WCu3Al4 (Cmmm)

WCu3Al4 was modelled from RuCu3Al4 (Cmmm; itself made from AlCu by substitution) by replacing Ru by W.

r2SCAN: meta-GGA DFT (our DFT code), gave the structure
HSE06: hybrid DFT (our DFT code), relaxed for itself
PBEsol: plane-wave DFT (our DFT code), relaxed for itself
MACE-MPA-0: machine-learned potential, relaxed for itself

Computing times, on virtual CPUs of a shared AMD EPYC server
Method | k-points | One run
r2SCAN (our DFT code) | 8×8×13 | 84 s on 1 CPU
r2SCAN (VASP) | 8×8×13 | not given
PBEsol (our DFT code) | 8×8×13 | 52 s on 1 CPU
r2SCAN+SOC (our DFT code) | 8×8×13 | 77 s on 2 CPUs
HSE06 (our DFT code) | 7×7×11 | 36 s on 8 CPUs
HSE12s+SOC (our DFT code) | 7×7×11 | 2.9 min on 16 CPUs
MACE-MPA-0 | n/a | under 1 s on 1 CPU
One run is the wall time to compute the 8-atom cell from scratch, at fixed geometry with those k-points, plus any analysis of its bands, orbitals and charges, which differs between methods.

HSE06 tends to make a metal's bands too wide and its moments too large, so a GGA is often nearer to measurement. The density of states is a broadened average over interpolated bands, and can be 20% or more from the value at the Fermi level itself.

Orthorhombic, Cmmm (No. 65), with a = 6.059 Å, b = 12.532 Å, c = 2.845 Å
Al 8p (0.234, 0.1289, 0)
Cu 4j (0, 0.2595, 1/2), 2d (0, 0, 1/2)
W 2c (0, 1/2, 1/2)

At 0 K, HSE06 finds no imaginary vibration at the zone centre.

Formation energy (eV/atom): r2SCAN gives −0.153, HSE06 gives −0.137, PBEsol gives −0.143, MACE-MPA-0 gives −0.141
Volume per atom (Å³): r2SCAN gives 13.50, HSE06 gives 13.72, PBEsol gives 13.44, MACE-MPA-0 gives 13.61
Bulk modulus (GPa): PBEsol gives 150, MACE-MPA-0 gives 153
Density of states at E_F (states/eV per atom): r2SCAN gives 0.31, HSE06 gives 0.27, PBEsol gives 0.32
Shear modulus (GPa): PBEsol gives 68, MACE-MPA-0 gives 47
Debye temperature from elasticity (K): PBEsol gives 422, MACE-MPA-0 gives 354
Highest phonon at Γ (cm⁻¹): HSE06 gives 337, PBEsol gives 343, MACE-MPA-0 gives 280

It has no band gap in r2SCAN. It has none in HSE06 or HSE12s+SOC either.